Relaxed structures: PdNb2S6

Biaxial strain was applied to a sheet of PdNb2S6 in its plane. Positive strain is tensile. Only the atoms relaxed in the strained cells.

A sheet of PdNb2S6, -2% biaxial strain in its plane, relaxed in PBEsol (VASP):
9
Lattice="8.934 -0.0136 0 -0.5562 3.1166 0 0 0 16.6352" pbc="T T F"
S 1.36 0.243 6.453
S 4.226 0.754 7.027
S 6.503 2.769 7.01
Nb 2.285 2.016 7.871
Pd 0 0 8.318
Nb 6.093 1.087 8.764
S 1.875 0.335 9.625
S 4.152 2.349 9.609
S 7.018 2.86 10.182

A sheet of PdNb2S6, -1% biaxial strain in its plane, relaxed in PBEsol (VASP):
9
Lattice="9.0251 -0.0137 0 -0.5619 3.1484 0 0 0 16.6352" pbc="T T F"
S 1.387 0.248 6.473
S 4.257 0.76 7.041
S 6.575 2.798 7.018
Nb 2.313 2.037 7.877
Pd 0 0 8.318
Nb 6.15 1.098 8.759
S 1.888 0.337 9.617
S 4.206 2.375 9.594
S 7.076 2.887 10.162

A sheet of PdNb2S6, +1% biaxial strain in its plane, relaxed in PBEsol (VASP):
9
Lattice="9.2075 -0.014 0 -0.5732 3.212 0 0 0 16.6352" pbc="T T F"
S 1.443 0.257 6.512
S 6.722 2.857 7.029
S 4.318 0.771 7.068
Nb 2.37 2.08 7.892
Pd 0 0 8.318
Nb 6.264 1.118 8.744
S 1.912 0.341 9.606
S 4.317 2.428 9.567
S 7.192 2.941 10.123

A sheet of PdNb2S6, +2% biaxial strain in its plane, relaxed in PBEsol (VASP):
9
Lattice="9.2986 -0.0141 0 -0.5789 3.2438 0 0 0 16.6352" pbc="T T F"
S 1.469 0.262 6.531
S 6.795 2.886 7.034
S 4.347 0.776 7.08
Nb 2.398 2.102 7.899
Pd 0 0 8.318
Nb 6.321 1.128 8.736
S 1.924 0.343 9.601
S 4.373 2.454 9.555
S 7.25 2.967 10.104
